Relaxed structures from a DFT study of interstitial As in BN (P63/mmc)

They can include metastable forms and reference structures, such as a clean host or a free molecule. Learned potentials proposed many of the starting structures, and made any amorphous part.

A periodic cell (AsB48N48, charge +1, net moment 2 μB), relaxed in r2SCAN+rVV10:
97
Lattice="3.7508 -6.4965 6.5286 -7.5016 0 6.5286 -5.001 -8.662 0" pbc="T T T"
B -5.044 -7.199 1.044
N -3.759 -7.941 1.133
B -3.754 -5.045 1.349
N -0.009 -1.451 1.348
B -1.267 -0.732 1.321
N -2.503 -5.777 1.37
B -1.253 -5.056 1.536
N -3.754 -3.618 1.537
N -1.256 -3.615 1.545
B -2.503 -2.892 1.54
B -0.007 -2.894 1.519
N -2.503 -1.446 1.511
As -4.397 -7.571 3.28
N 1.238 -5.025 4.832
B -3.761 -12.245 4.911
N -2.511 -11.517 4.899
N -8.752 -9.359 4.916
B -8.756 -7.917 4.91
B -0.007 -5.751 4.943
B -6.253 -3.585 4.942
N -5.002 -2.867 4.935
B -5.002 -1.422 4.861
N -5.008 -11.522 5.022
B -7.51 -10.085 5.029
N -1.258 -9.358 5.043
N -0.008 -7.196 4.963
B -7.507 -5.75 4.996
N -1.258 -5.033 5.041
B -3.755 -3.585 5.039
B -1.259 -3.587 5.017
N -2.506 -2.864 5.015
B -2.501 -10.09 5.106
B -1.243 -7.918 5.139
N -7.503 -7.197 5.055
N -6.252 -5.032 5.071
B -5.009 -10.097 5.214
N -6.26 -9.364 5.199
B -2.494 -5.747 5.23
N -3.752 -5.029 5.206
B -6.284 -7.929 5.264
B -5.009 -5.724 5.269
N -3.747 -9.386 5.377
N -5.003 -7.2 5.427
N -2.482 -7.194 5.392
B -3.717 -7.943 5.509
N -2.529 -14.443 7.685
N -1.263 -12.252 7.709
B -11.255 -9.417 7.818
B -9.98 -7.212 7.833
B -3.768 -13.72 7.941
N -3.753 -12.279 8.04
B -2.51 -11.547 7.978
N -10.012 -10.109 8.019
N -8.762 -7.945 8.042
B -8.757 -9.391 8.098
B -0.003 -7.224 8.137
N -0.003 -5.78 8.117
B -5.01 -2.894 8.147
N -6.255 -12.278 8.231
B -7.508 -11.556 8.238
B -5.004 -11.56 8.197
N -7.513 -10.11 8.224
N -2.5 -10.121 8.187
B -1.25 -9.392 8.174
B -7.509 -7.224 8.185
N -7.513 -5.782 8.178
B -6.261 -5.056 8.228
B -1.254 -5.06 8.223
N -6.261 -3.612 8.153
N -3.761 -3.611 8.239
N -5.005 -10.117 8.279
B -6.258 -9.394 8.276
B -3.751 -9.398 8.283
N -3.755 -7.951 8.324
N -1.248 -7.95 8.25
N -6.262 -7.949 8.286
B -5.009 -7.225 8.325
B -2.499 -7.226 8.303
N -5.01 -5.779 8.296
N -2.505 -5.781 8.295
B -3.757 -5.056 8.288
B -7.504 -14.414 11.291
N -8.758 -13.687 11.291
N -6.251 -13.689 11.333
B -8.762 -12.24 11.333
B -6.254 -12.243 11.342
N -7.508 -11.521 11.337
B -3.756 -7.92 11.328
N -5.007 -7.194 11.318
N -2.502 -7.197 11.32
B -5.013 -5.749 11.31
N -4.999 -11.527 11.396
B -7.509 -10.079 11.417
B -5.005 -10.082 11.379
N -6.258 -9.359 11.384
N -3.751 -9.365 11.378
B -6.258 -7.916 11.389

A periodic cell (AsB48N48, charge +3), relaxed in r2SCAN+rVV10 with forces of up to 0.25 eV/Å left:
97
Lattice="3.7508 -6.4965 6.5286 -7.5016 0 6.5286 -5.001 -8.662 0" pbc="T T T"
B -1.239 -5.057 1.675
N -1.26 -3.619 1.679
B -2.502 -2.905 1.738
B -0.003 -2.918 1.667
N -2.502 -5.781 1.806
N -3.76 -3.627 1.786
N -2.506 -1.454 1.783
N -0.011 -1.462 1.802
B -3.751 -9.45 1.86
B -2.468 -7.209 1.861
B -3.719 -5.038 1.894
B -1.264 -0.785 1.903
N -6.221 -7.931 2.038
N -3.799 -7.934 2.009
N -5.013 -5.826 2.023
B -5.002 -7.224 2.808
N -4.99 -7.221 4.402
B -3.742 -12.273 4.794
N -2.485 -11.557 4.773
B -6.284 -7.966 4.794
B -3.696 -7.968 4.788
B -4.991 -5.723 4.783
N 1.263 -5.054 4.755
N -4.989 -11.55 4.896
B -4.99 -10.117 4.891
B -2.475 -10.114 4.869
N -8.746 -9.381 4.92
N -6.241 -9.382 4.891
N -3.738 -9.387 4.862
N -1.238 -9.387 4.901
B -8.756 -7.946 4.875
B -1.228 -7.947 4.916
N -7.492 -7.22 4.859
N -2.493 -7.221 4.875
N 0.012 -7.218 4.895
B -7.502 -5.769 4.871
B -2.481 -5.771 4.901
B 0.01 -5.778 4.862
N -6.241 -5.052 4.856
N -3.742 -5.053 4.879
N -1.24 -5.053 4.917
B -6.246 -3.593 4.911
B -3.745 -3.595 4.949
B -1.242 -3.609 4.933
N -4.995 -2.881 4.932
B -4.998 -1.438 4.886
B -7.504 -10.111 4.952
N -2.492 -2.887 4.967
As -1.271 -13.736 7.128
N -5.01 -5.787 8.011
B -3.757 -5.066 8.034
N -6.262 -12.281 8.13
B -7.515 -11.558 8.093
N -7.517 -10.113 8.119
N -5.014 -10.113 8.145
B -6.266 -9.389 8.113
N -3.756 -7.955 8.074
N -6.264 -7.947 8.076
B -7.507 -7.226 8.136
B -5.009 -7.229 8.055
B -2.507 -7.228 8.099
N -7.512 -5.787 8.115
N -2.501 -5.786 8.054
B -6.257 -5.067 8.066
B -1.263 -5.059 8.14
N -6.261 -3.621 8.107
N -3.761 -3.619 8.053
B -5.009 -2.908 8.114
B -5.032 -11.546 8.201
N -10.015 -10.113 8.22
B -8.756 -9.396 8.191
B -3.769 -9.39 8.166
N -1.252 -7.955 8.18
N -8.774 -7.946 8.233
N -2.509 -10.121 8.283
B -1.259 -9.389 8.263
B -0.013 -7.231 8.254
N 0.001 -5.783 8.266
B -3.804 -13.706 8.424
N -3.77 -12.278 8.354
B -2.553 -11.528 8.425
N -8.743 -13.714 10.957
B -7.49 -14.439 11.128
B -8.738 -12.265 11.129
B -5 -5.778 11.111
N -6.249 -13.717 11.306
B -6.241 -12.271 11.328
N -7.494 -11.555 11.299
B -3.745 -7.94 11.32
N -4.992 -7.211 11.279
N -2.495 -7.209 11.3
N -4.993 -11.552 11.416
B -7.487 -10.107 11.398
B -4.993 -10.103 11.425
N -6.241 -9.384 11.434
N -3.743 -9.378 11.423
B -6.242 -7.942 11.387

A periodic cell (AsB48N48, charge -2, net moment 1 μB), relaxed in r2SCAN+rVV10 with forces of up to 0.17 eV/Å left:
97
Lattice="3.7508 -6.4965 6.5286 -7.5016 0 6.5286 -5.001 -8.662 0" pbc="T T T"
N -5.006 -5.747 1.735
B -3.754 -5.035 1.739
N -3.761 -3.595 1.709
B -2.515 -7.203 1.837
N -2.505 -5.756 1.784
B -1.255 -5.026 1.823
B -3.784 -9.386 1.91
B -5.005 -7.189 1.903
B -2.512 -2.874 1.875
B 0.002 -2.837 1.915
N -2.532 -1.438 1.93
B -1.212 -0.726 1.88
N -6.261 -7.89 1.956
N -3.75 -7.893 1.992
N -1.274 -3.61 1.968
N -5.002 -10.094 2.644
B -5 -10.089 4.413
B -6.258 -3.599 4.643
N -5.009 -2.868 4.723
B -5.004 -1.418 4.67
N -5.001 -11.545 4.816
B -7.497 -10.079 4.847
N -8.764 -9.364 4.843
N -6.264 -9.36 4.808
N -3.737 -9.361 4.816
B -7.505 -5.76 4.835
N -6.253 -5.038 4.8
B -3.763 -12.254 4.854
N -2.499 -11.536 4.874
B -2.508 -10.082 4.878
N -1.241 -9.366 4.941
B -8.757 -7.924 4.854
B -6.258 -7.937 4.874
B -3.748 -7.936 4.898
B -1.247 -7.924 4.935
N -7.512 -7.198 4.919
N -5.004 -7.201 4.908
N 0.005 -7.205 4.858
B -5.002 -5.763 4.889
B 0.002 -5.76 4.902
N -3.753 -5.032 4.926
N 1.253 -5.045 4.864
B -3.754 -3.585 4.86
B -1.239 -3.587 4.892
N -2.505 -2.869 4.887
N -2.495 -7.2 4.983
B -2.498 -5.758 4.971
N -1.247 -5.039 4.975
As -7.488 -1.423 6.878
N -5.004 -10.089 8.004
N -2.502 -10.089 8.032
B -6.255 -9.368 8.046
B -3.753 -9.368 7.991
N -3.753 -7.924 7.985
B -5.005 -7.2 8.042
B -2.498 -7.206 8.041
N -6.247 -12.258 8.085
N -3.752 -12.25 8.145
B -7.497 -11.535 8.138
B -4.998 -11.532 8.059
B -2.5 -11.531 8.14
N -7.498 -10.092 8.146
B -1.25 -9.37 8.114
N -6.258 -7.922 8.058
N -1.251 -7.927 8.1
N -4.999 -5.759 8.115
N -2.495 -5.761 8.057
B -3.747 -5.039 8.12
B -1.238 -5.043 8.103
B -7.512 -7.199 8.172
N 0.004 -5.761 8.196
N -3.738 -3.601 8.214
B -3.737 -13.698 8.277
B -8.758 -9.378 8.298
N -8.755 -7.925 8.262
B 0.008 -7.215 8.252
N -7.502 -5.758 8.251
B -6.246 -5.027 8.277
B -4.986 -2.878 8.402
N -9.968 -10.103 8.495
N -6.222 -3.617 8.482
N -3.751 -9.398 10.951
N -5.026 -7.191 10.993
N -2.483 -7.189 10.978
B -3.754 -7.93 11.079
B -7.5 -14.424 11.181
B -4.996 -10.094 11.16
N -6.247 -9.367 11.247
B -6.253 -7.918 11.204
B -5.012 -5.763 11.213
N -8.754 -13.705 11.253
N -6.258 -13.696 11.322
B -6.255 -12.254 11.349
N -5.005 -11.532 11.305
B -8.759 -12.26 11.366
N -7.504 -11.533 11.383
B -7.498 -10.086 11.384

A periodic cell (AsB48N48, net moment 1 μB), relaxed in r2SCAN+rVV10 with forces of up to 0.18 eV/Å left:
97
Lattice="3.7508 -6.4965 6.5286 -7.5016 0 6.5286 -5.001 -8.662 0" pbc="T T T"
B -4.993 -7.214 1.014
N -3.734 -7.945 1.144
B -3.742 -5.05 1.346
B -1.244 -0.721 1.324
N -2.496 -5.776 1.422
N 0.007 -1.441 1.401
N -3.741 -3.614 1.515
B -2.49 -2.886 1.542
N -2.487 -1.439 1.498
B -1.247 -5.054 1.578
N -1.243 -3.608 1.575
B 0.007 -2.882 1.562
As -5.021 -7.246 3.491
N -2.513 -11.551 4.83
N 1.242 -5.063 4.803
B -3.76 -12.281 4.866
N -1.263 -9.39 4.948
N -0.007 -7.229 4.917
B -0.005 -5.785 4.913
B -5.003 -1.459 4.908
N -5.005 -11.565 4.991
B -2.513 -10.115 4.987
N -8.758 -9.398 4.971
B -8.761 -7.95 4.976
B -1.253 -7.947 5.047
N -1.25 -5.066 5.032
B -6.259 -3.622 5.016
B -1.256 -3.622 5.025
N -5.005 -2.902 5.001
B -7.508 -10.123 5.087
B -7.522 -5.787 5.09
B -3.752 -3.619 5.115
N -2.505 -2.903 5.065
B -5.02 -10.132 5.154
N -6.267 -9.427 5.241
N -3.757 -9.407 5.206
B -6.269 -7.97 5.153
N -7.535 -7.224 5.151
B -2.492 -5.775 5.216
N -6.269 -5.056 5.178
N -2.482 -7.224 5.281
B -4.995 -5.754 5.291
N -3.734 -5.045 5.3
B -3.719 -7.967 5.355
N -5.008 -7.229 5.538
N -2.504 -14.44 7.623
N -1.243 -12.256 7.641
B -3.743 -13.717 7.874
B -2.488 -11.545 7.897
B -11.242 -9.386 7.891
B -9.993 -7.219 7.914
N -3.736 -12.274 7.966
N -10.002 -10.099 8.098
N -2.485 -10.116 8.117
B -1.237 -9.386 8.127
N -8.757 -7.938 8.129
B 0.013 -7.218 8.105
N 0.018 -5.773 8.072
N -6.237 -12.272 8.209
B -4.984 -11.554 8.152
B -7.492 -11.548 8.245
N -7.498 -10.104 8.25
N -4.988 -10.112 8.247
B -8.748 -9.382 8.161
B -3.735 -9.392 8.237
N -1.234 -7.943 8.209
B -7.501 -7.219 8.224
N -7.501 -5.774 8.217
B -1.233 -5.054 8.194
N -6.248 -3.603 8.195
B -4.996 -2.882 8.193
B -6.243 -9.386 8.271
N -6.25 -7.942 8.306
N -3.738 -7.947 8.306
B -4.995 -7.22 8.317
B -2.486 -7.22 8.272
N -4.996 -5.773 8.31
N -2.486 -5.774 8.277
B -3.742 -5.051 8.287
B -6.249 -5.05 8.253
N -3.744 -3.605 8.261
B -7.504 -14.451 11.305
N -8.757 -13.723 11.273
B -8.764 -12.276 11.3
N -7.511 -11.555 11.314
B -3.754 -7.956 11.345
N -5.007 -7.232 11.31
N -2.504 -7.234 11.334
B -5.009 -5.787 11.293
N -6.258 -13.723 11.359
B -6.26 -12.28 11.366
B -7.514 -10.112 11.378
B -5.01 -10.116 11.412
N -6.262 -9.393 11.376
N -3.757 -9.399 11.422
B -6.259 -7.95 11.368
N -5.011 -11.558 11.457

A periodic cell (AsB48N48, charge +2, net moment 1 μB), relaxed in r2SCAN+rVV10 with forces of up to 0.15 eV/Å left:
97
Lattice="3.7508 -6.4965 6.5286 -7.5016 0 6.5286 -5.001 -8.662 0" pbc="T T T"
B -1.253 -5.067 1.688
N -1.257 -3.622 1.681
B -2.5 -2.905 1.729
B -0.003 -2.903 1.681
N -2.505 -5.795 1.846
N -3.758 -3.631 1.767
N -2.5 -1.453 1.77
N 0.001 -1.455 1.844
B -3.736 -9.407 1.913
B -2.486 -7.243 1.921
B -3.724 -5.055 1.896
B -1.25 -0.769 1.903
N -6.236 -7.936 2.072
N -5.012 -5.817 2.055
N -3.718 -7.976 2.202
B -4.953 -7.258 2.705
N -4.99 -7.22 4.426
B -3.742 -12.273 4.72
N -2.486 -11.552 4.687
N 1.262 -5.057 4.655
B -2.48 -10.111 4.837
B -6.268 -7.959 4.796
B -3.704 -7.962 4.779
B 0.012 -5.78 4.816
B -4.987 -5.743 4.79
N -4.983 -11.554 4.871
B -4.985 -10.116 4.888
N -8.741 -9.384 4.918
N -6.235 -9.381 4.898
N -3.737 -9.387 4.882
N -1.236 -9.389 4.886
B -8.749 -7.947 4.88
B -1.231 -7.947 4.914
N -7.488 -7.22 4.874
N -2.49 -7.221 4.905
N 0.014 -7.22 4.875
B -7.498 -5.771 4.891
B -2.479 -5.775 4.909
N -6.236 -5.056 4.878
N -3.74 -5.057 4.893
N -1.234 -5.055 4.905
B -6.24 -3.6 4.921
B -1.236 -3.612 4.919
N -4.989 -2.886 4.933
B -4.991 -1.443 4.883
B -7.496 -10.11 4.951
B -3.739 -3.602 4.952
N -2.485 -2.889 4.968
As -1.617 -13.536 6.95
B -5.008 -7.23 8.047
N -5.012 -5.786 8.004
B -3.759 -5.065 8.021
N -3.759 -3.619 8.037
B -7.513 -11.558 8.087
N -7.51 -10.116 8.108
B -6.263 -9.392 8.11
N -3.755 -7.955 8.077
N -6.26 -7.95 8.062
B -7.51 -7.229 8.123
B -2.504 -7.231 8.093
N -7.513 -5.786 8.114
N -2.503 -5.787 8.051
B -6.263 -5.062 8.059
N -6.262 -3.617 8.102
B -5.01 -2.898 8.098
N -6.26 -12.282 8.154
N -10.01 -10.115 8.21
N -5.011 -10.116 8.173
B -8.756 -9.396 8.181
B -3.765 -9.392 8.18
N -8.76 -7.953 8.227
N -1.25 -7.956 8.167
B -0.005 -7.233 8.247
B -1.262 -5.06 8.154
B -5.027 -11.55 8.266
N -2.509 -10.121 8.299
B -1.255 -9.395 8.253
N -0.004 -5.784 8.285
B -3.804 -13.712 8.502
N -3.78 -12.272 8.488
B -2.545 -11.53 8.501
N -8.735 -13.718 10.95
B -7.478 -14.446 11.147
B -8.735 -12.26 11.076
B -5 -5.787 11.054
N -6.242 -13.718 11.3
B -6.238 -12.275 11.332
N -7.493 -11.556 11.277
B -3.736 -7.943 11.314
N -4.987 -7.215 11.252
N -2.487 -7.217 11.283
N -4.992 -11.552 11.433
B -7.487 -10.107 11.379
B -4.99 -10.105 11.432
N -6.239 -9.385 11.423
N -3.739 -9.381 11.427
B -6.24 -7.943 11.366

A periodic cell (AsB48N48, charge +2, net moment 1 μB), relaxed in r2SCAN+rVV10 with forces of up to 0.15 eV/Å left:
97
Lattice="3.7508 -6.4965 6.5286 -7.5016 0 6.5286 -5.001 -8.662 0" pbc="T T T"
N 0.003 -1.471 1.104
B -1.267 -0.757 1.2
B -5.001 -7.168 1.281
N -3.76 -7.947 1.372
B -2.484 -7.204 1.538
B -3.748 -5.037 1.519
N -1.251 -3.608 1.473
B -2.502 -2.89 1.468
N -2.507 -5.772 1.571
B -1.249 -5.048 1.591
N -3.749 -3.601 1.564
As -5.018 -8.608 3.267
N -2.502 -11.513 4.938
N -8.742 -9.351 4.933
N -0.004 -7.188 4.897
B 0 -5.746 4.926
N 1.252 -5.022 4.896
B -6.247 -3.578 4.891
N -4.993 -2.858 4.88
B -4.996 -1.416 4.851
B -3.745 -12.248 4.979
B -7.516 -10.08 5.025
B -2.481 -10.081 5.021
N -1.252 -9.352 4.959
B -8.751 -7.907 4.974
B -1.247 -7.907 5.007
B -7.503 -5.732 5.029
N -6.247 -5.019 5.04
N -1.249 -5.021 4.989
B -3.749 -3.575 4.971
B -1.251 -3.585 5.029
N -2.492 -2.85 4.987
N -4.996 -11.526 5.104
N -7.503 -7.18 5.132
B -2.496 -5.733 5.09
N -3.747 -5.016 5.089
N -6.241 -9.337 5.189
N -3.756 -9.337 5.186
N -2.495 -7.181 5.165
B -5 -5.712 5.211
B -4.997 -10.113 5.258
B -6.27 -7.869 5.345
B -3.73 -7.871 5.357
N -5 -7.156 5.458
B -11.233 -9.419 7.753
N -2.492 -14.445 7.896
N 1.248 -7.939 7.921
B -7.499 -2.913 7.882
N -1.253 -12.253 7.961
N -10 -10.105 7.968
B -3.77 -13.698 8.059
N -3.747 -12.268 8.14
B -2.505 -11.531 8.095
B -8.752 -9.379 8.123
B -0.001 -7.212 8.078
N 0.005 -5.768 8.124
N -6.253 -3.605 8.055
B -4.997 -2.892 8.068
N -6.251 -12.262 8.23
B -7.504 -11.541 8.22
B -5.003 -11.541 8.22
N -7.507 -10.095 8.214
N -2.5 -10.097 8.186
B -1.248 -9.373 8.156
N -8.76 -7.934 8.164
N -1.243 -7.931 8.188
B -7.504 -7.207 8.242
N -7.507 -5.766 8.213
B -6.253 -5.045 8.201
B -1.251 -5.041 8.211
N -3.753 -3.6 8.2
N -5.002 -10.098 8.251
B -6.255 -9.374 8.273
B -3.75 -9.373 8.261
N -6.256 -7.93 8.282
N -3.748 -7.93 8.28
B -5.001 -7.205 8.3
B -2.495 -7.206 8.256
N -5.003 -5.762 8.286
N -2.497 -5.764 8.257
B -3.75 -5.043 8.257
B -7.496 -14.408 11.346
N -3.745 -9.359 11.333
B -3.748 -7.915 11.318
N -5.001 -7.19 11.338
N -2.494 -7.189 11.337
N -8.749 -13.684 11.367
N -6.244 -13.686 11.408
B -8.748 -12.24 11.393
B -6.247 -12.241 11.399
N -7.499 -11.52 11.384
N -4.996 -11.52 11.421
B -7.498 -10.078 11.403
B -4.999 -10.077 11.361
N -6.251 -9.356 11.359
B -6.254 -7.913 11.36
B -5 -5.746 11.354

A periodic cell (AsB48N48, charge +2, net moment 1 μB), relaxed in r2SCAN+rVV10 with forces of up to 0.13 eV/Å left:
97
Lattice="3.7508 -6.4965 6.5286 -7.5016 0 6.5286 -5.001 -8.662 0" pbc="T T T"
N -6.226 -7.976 1.564
B -4.977 -7.255 1.609
N -4.974 -5.808 1.608
N -2.476 -1.479 1.64
B -1.226 -0.755 1.646
B -3.725 -9.414 1.708
N -3.724 -7.971 1.677
B -3.735 -5.081 1.714
N -3.724 -3.641 1.68
N 0.024 -1.479 1.747
B -2.48 -7.258 1.793
B -2.488 -2.91 1.759
N -2.48 -5.806 1.875
B 0.027 -2.897 1.929
N -1.231 -3.64 1.963
B -1.262 -5.083 2.105
B -7.505 -5.828 4.298
N -7.506 -7.246 4.435
B -8.767 -7.952 4.618
N -6.279 -5.047 4.582
B -6.25 -3.555 4.565
B -6.252 -7.952 4.672
B -4.986 -5.786 4.749
N -5.012 -2.877 4.735
B -7.508 -10.101 4.83
N -8.758 -9.379 4.753
N -6.258 -9.377 4.825
N -5.014 -7.213 4.782
B -3.761 -3.6 4.846
B -5.011 -1.425 4.758
B -5.008 -10.1 4.928
N -3.759 -9.376 4.937
N -1.252 -9.378 4.93
B -3.756 -7.938 4.905
N -3.771 -5.047 4.874
N -2.516 -2.88 4.917
B -3.756 -12.26 5.001
N -5.01 -11.542 4.991
N -2.503 -11.54 4.969
B -2.507 -10.098 4.951
B -1.257 -7.935 4.963
N -2.511 -7.211 4.96
N -0.005 -7.211 4.97
B -2.511 -5.772 4.96
B -0.006 -5.767 5.011
N -1.262 -5.046 4.996
N 1.246 -5.043 4.999
B -1.262 -3.6 4.985
As -7.582 -5.056 6.419
B -4.983 -11.577 8.045
B -3.728 -13.753 8.056
N -6.231 -12.3 8.07
N -3.728 -12.301 8.072
B -7.48 -11.578 8.122
B -2.473 -11.58 8.068
N -7.482 -10.134 8.146
N -4.983 -10.132 8.08
N -2.479 -10.137 8.079
B -6.234 -9.412 8.143
B -3.73 -9.41 8.075
B -1.227 -9.414 8.111
N -3.733 -7.967 8.116
N -1.228 -7.974 8.089
B 0.021 -7.251 8.094
B -2.478 -7.249 8.1
N -2.48 -5.806 8.112
N 0.021 -5.808 8.053
B -1.229 -5.084 8.067
N -9.979 -10.137 8.238
B -8.728 -9.416 8.223
B -4.974 -7.252 8.249
B -3.719 -5.081 8.221
N -3.731 -3.64 8.207
N -8.726 -7.969 8.327
N -6.232 -7.966 8.268
B -4.965 -2.911 8.302
B -7.476 -7.275 8.435
N -4.974 -5.805 8.356
N -6.223 -3.637 8.485
N -7.473 -5.804 8.639
B -6.187 -5.079 8.589
N -4.994 -11.536 11.035
B -5.021 -10.045 11.066
N -3.758 -9.351 11.066
N -6.253 -13.703 11.222
B -6.288 -12.276 11.184
B -7.51 -14.425 11.336
N -7.501 -11.54 11.335
N -6.256 -9.37 11.273
B -3.76 -7.907 11.262
N -2.507 -7.204 11.304
N -8.752 -13.705 11.435
B -8.76 -12.264 11.435
B -7.511 -10.094 11.357
B -6.258 -7.922 11.398
N -5.006 -7.206 11.392
B -5.005 -5.762 11.474

A periodic cell (AsB48N48, charge +1, net moment 2 μB), relaxed in r2SCAN+rVV10 with forces of up to 0.12 eV/Å left:
97
Lattice="3.7508 -6.4965 6.5286 -7.5016 0 6.5286 -5.001 -8.662 0" pbc="T T T"
N -5.009 -5.793 1.527
N -2.5 -5.795 1.55
B -3.755 -5.074 1.507
N -3.758 -3.627 1.498
B -2.504 -2.903 1.519
N -2.508 -1.46 1.537
N -6.259 -7.958 1.583
N -3.756 -7.962 1.628
B -5.007 -7.237 1.572
B -2.505 -7.239 1.624
B -1.25 -5.071 1.608
N -1.251 -3.627 1.58
B -1.257 -0.739 1.586
B -3.762 -9.4 1.726
B -0.009 -2.907 1.72
N -0.006 -1.466 1.667
B -3.773 -3.598 4.275
N -3.775 -5.064 4.407
N -5.038 -2.889 4.411
N -2.512 -2.889 4.415
B -7.523 -10.11 4.637
B -5.042 -5.798 4.571
B -2.509 -5.796 4.606
N -6.279 -5.065 4.649
B -6.288 -3.619 4.614
B -1.268 -3.617 4.646
N -8.778 -9.404 4.73
N -5.026 -7.226 4.741
N -1.274 -5.062 4.703
B -5.032 -1.453 4.673
N -6.279 -9.397 4.786
B -6.279 -7.952 4.804
B -3.778 -7.952 4.81
N -2.528 -7.224 4.781
B -7.527 -5.789 4.832
N -5.034 -11.564 4.856
B -5.03 -10.118 4.853
N -3.781 -9.392 4.915
B -8.775 -7.961 4.88
B -1.278 -7.952 4.906
N -7.526 -7.232 4.857
N -0.028 -7.231 4.936
B -0.028 -5.789 4.893
B -3.784 -12.286 4.981
N -2.531 -11.562 5.035
B -2.531 -10.115 4.987
N -1.278 -9.395 4.983
N 1.219 -5.068 4.998
B -1.278 -12.288 5.067
As -3.804 -4.022 6.621
B -2.512 -11.568 8.081
N -2.514 -10.123 8.076
B -1.263 -9.4 8.055
N -1.262 -7.956 8.125
B -0.008 -7.236 8.127
B -3.758 -13.734 8.155
N -3.762 -12.291 8.157
N -5.013 -10.13 8.244
B -3.763 -9.404 8.18
N -8.758 -7.964 8.24
N -0.01 -5.793 8.217
B -5.005 -11.572 8.277
B -6.257 -9.406 8.32
N -6.258 -7.964 8.308
N -3.759 -7.96 8.286
B -7.507 -7.243 8.268
B -2.503 -7.249 8.316
N -7.505 -5.797 8.264
N -10.014 -10.121 8.427
N -7.51 -10.127 8.439
B -8.76 -9.399 8.374
B -5.011 -7.251 8.399
B -1.245 -5.084 8.425
N -6.253 -12.297 8.465
B -6.273 -5.082 8.468
N -6.269 -3.631 8.475
B -7.476 -11.553 8.587
N -5.024 -5.814 8.61
N -2.493 -5.817 8.558
B -5.045 -2.883 8.593
B -3.756 -5.131 8.705
N -3.76 -3.636 8.723
N -3.77 -9.402 11.352
B -3.773 -7.959 11.438
N -2.518 -7.241 11.421
B -7.522 -14.459 11.528
N -6.271 -13.738 11.521
B -6.272 -12.291 11.537
N -5.022 -11.567 11.466
B -7.526 -10.119 11.54
B -5.023 -10.124 11.454
N -6.273 -9.4 11.511
B -6.277 -7.957 11.509
N -5.022 -7.239 11.531
N -8.776 -13.736 11.586
N -7.526 -11.566 11.57
B -5.03 -5.796 11.562

A periodic cell (AsB48N48, net moment 1 μB), relaxed in r2SCAN+rVV10 with forces of up to 0.19 eV/Å left:
97
Lattice="3.7508 -6.4965 6.5286 -7.5016 0 6.5286 -5.001 -8.662 0" pbc="T T T"
B -3.775 -9.367 1.486
N -6.283 -7.918 1.535
N -3.778 -7.92 1.466
B -5.033 -7.194 1.504
B -2.525 -7.199 1.492
N -2.525 -5.755 1.521
N -0.026 -1.427 1.506
N -5.031 -5.747 1.552
B -3.777 -5.03 1.577
B -1.272 -5.034 1.572
N -1.274 -3.592 1.579
B -2.522 -2.865 1.647
B -0.023 -2.87 1.564
B -1.276 -0.701 1.558
N -3.771 -3.591 1.697
N -2.519 -1.423 1.671
N -3.764 -9.423 4.34
B -3.787 -7.966 4.315
N -5.039 -7.217 4.348
N -2.513 -7.231 4.419
B -5.009 -10.123 4.58
B -2.518 -10.124 4.589
B -1.254 -7.957 4.63
B -6.265 -7.946 4.608
B -5.022 -5.786 4.604
B -2.512 -5.776 4.603
N -5.013 -11.559 4.749
N -6.255 -9.392 4.675
N -1.264 -9.397 4.679
N -3.764 -5.066 4.666
B -3.764 -12.28 4.82
N -2.514 -11.556 4.79
B -7.503 -10.112 4.844
N -7.504 -7.23 4.818
N -0.022 -7.23 4.829
B -0.014 -5.784 4.843
N -6.256 -5.068 4.825
N -1.266 -5.068 4.761
B -3.76 -3.624 4.842
B -1.263 -3.62 4.796
N -2.51 -2.898 4.846
B -8.754 -7.949 4.937
B -7.508 -5.787 4.869
N 1.234 -5.06 4.922
B -6.255 -3.625 4.948
N -8.75 -9.393 4.957
N -5.005 -2.903 4.96
B -5.003 -1.454 4.993
As -3.393 -7.695 6.677
N -10.025 -10.092 8.045
B -8.776 -9.368 8.093
N -8.774 -7.922 8.071
B -3.785 -13.697 8.176
N -3.777 -12.248 8.215
B -2.526 -11.524 8.224
N -7.526 -10.085 8.193
B -7.528 -7.202 8.198
N -7.523 -5.758 8.172
N -6.274 -3.594 8.155
B -5.023 -2.871 8.155
N -6.275 -12.245 8.316
B -7.525 -11.528 8.264
B -5.027 -11.53 8.301
B -6.282 -9.368 8.328
N -0.027 -5.754 8.313
B -6.272 -5.034 8.261
N -3.776 -3.586 8.289
N -5.034 -10.091 8.409
N -2.515 -10.089 8.427
B -1.253 -9.36 8.429
N -6.289 -7.924 8.381
B -0.015 -7.204 8.374
B -1.277 -5.023 8.431
B -3.781 -9.394 8.53
B -5.058 -7.191 8.543
B -2.488 -7.172 8.508
N -5.027 -5.748 8.467
B -3.763 -5.017 8.483
N -1.228 -7.933 8.605
N -3.786 -7.929 8.74
N -2.513 -5.707 8.653
B -8.766 -12.277 11.445
B -7.516 -10.114 11.394
B -7.508 -14.445 11.544
N -8.764 -13.719 11.534
N -6.254 -13.722 11.531
B -6.259 -12.28 11.498
N -7.513 -11.556 11.456
N -5.006 -11.559 11.491
B -5.011 -10.116 11.517
N -6.266 -9.392 11.485
N -3.757 -9.397 11.549
B -6.269 -7.949 11.476
B -5.014 -5.78 11.52
B -3.759 -7.949 11.569
N -5.017 -7.227 11.551
N -2.506 -7.228 11.574
